Relaxed structures: YRe2SiC

A uniaxial stress strained YRe2SiC along [001]. Positive strain is tensile. Indices refer to the conventional cell of the ordered crystal (Cmcm). The atoms and the rest of the lattice relaxed, so that the only stress is the imposed one.

YRe2SiC (Cmcm), unstable to distortion according to a learned potential, relaxed in r2SCAN (VASP):
{"group": "Cmcm", "cell": {"a": 3.945, "b": 10.86, "c": 7.256}, "sites": [["C", "4a", 0, 0, 0], ["Re", "8f", 0, 0.1741, 0.5613], ["Si", "4c", 0, 0.2652, 0.25], ["Y", "4c", 0, 0.4576, 0.75]]}

YRe2SiC (Cmcm), +0.5% uniaxial strain along [001], relaxed in r2SCAN (VASP):
{"group": "Cmcm", "cell": {"a": 3.935, "b": 10.849, "c": 7.293}, "sites": [["C", "4a", 0, 0, 0], ["Re", "8f", 0, 0.1743, 0.5609], ["Si", "4c", 0, 0.2649, 0.25], ["Y", "4c", 0, 0.4578, 0.75]]}

YRe2SiC (Cmcm), +0.5% uniaxial strain along [001], relaxed in PBEsol (GPAW):
{"group": "Cmcm", "cell": {"a": 3.905, "b": 10.78, "c": 7.266}, "sites": [["C", "4a", 0, 0, 0], ["Re", "8f", 0, 0.1743, 0.5614], ["Si", "4c", 0, 0.264, 0.25], ["Y", "4c", 0, 0.4581, 0.75]]}

YRe2SiC (Cmcm), +1% uniaxial strain along [001], relaxed in r2SCAN (VASP):
{"group": "Cmcm", "cell": {"a": 3.925, "b": 10.84, "c": 7.329}, "sites": [["C", "4a", 0, 0, 0], ["Re", "8f", 0, 0.1745, 0.5605], ["Si", "4c", 0, 0.2647, 0.25], ["Y", "4c", 0, 0.4581, 0.75]]}

YRe2SiC (Cmcm), +1% uniaxial strain along [001], relaxed in PBEsol (GPAW):
{"group": "Cmcm", "cell": {"a": 3.895, "b": 10.771, "c": 7.302}, "sites": [["C", "4a", 0, 0, 0], ["Re", "8f", 0, 0.1744, 0.5611], ["Si", "4c", 0, 0.2636, 0.25], ["Y", "4c", 0, 0.4584, 0.75]]}

YRe2SiC (Cmcm), +1.5% uniaxial strain along [001], relaxed in r2SCAN (VASP):
{"group": "Cmcm", "cell": {"a": 3.915, "b": 10.831, "c": 7.365}, "sites": [["C", "4a", 0, 0, 0], ["Re", "8f", 0, 0.1746, 0.5601], ["Si", "4c", 0, 0.2644, 0.25], ["Y", "4c", 0, 0.4583, 0.75]]}

YRe2SiC (Cmcm), +1.5% uniaxial strain along [001], relaxed in PBEsol (GPAW):
{"group": "Cmcm", "cell": {"a": 3.885, "b": 10.763, "c": 7.339}, "sites": [["C", "4a", 0, 0, 0], ["Re", "8f", 0, 0.1745, 0.5608], ["Si", "4c", 0, 0.2632, 0.25], ["Y", "4c", 0, 0.4586, 0.75]]}

YRe2SiC (Cmcm), +1.5% uniaxial strain along [001], other dimensions held, relaxed in r2SCAN (VASP):
{"group": "Cmcm", "cell": {"a": 3.944, "b": 10.861, "c": 7.365}, "sites": [["C", "4a", 0, 0, 0], ["Re", "8f", 0, 0.1745, 0.5603], ["Si", "4c", 0, 0.265, 0.25], ["Y", "4c", 0, 0.4581, 0.75]]}

YRe2SiC (Cmcm), +1.5% uniaxial strain along [001], other dimensions held, relaxed in PBEsol (GPAW):
{"group": "Cmcm", "cell": {"a": 3.914, "b": 10.79, "c": 7.339}, "sites": [["C", "4a", 0, 0, 0], ["Re", "8f", 0, 0.1745, 0.5609], ["Si", "4c", 0, 0.2639, 0.25], ["Y", "4c", 0, 0.4583, 0.75]]}
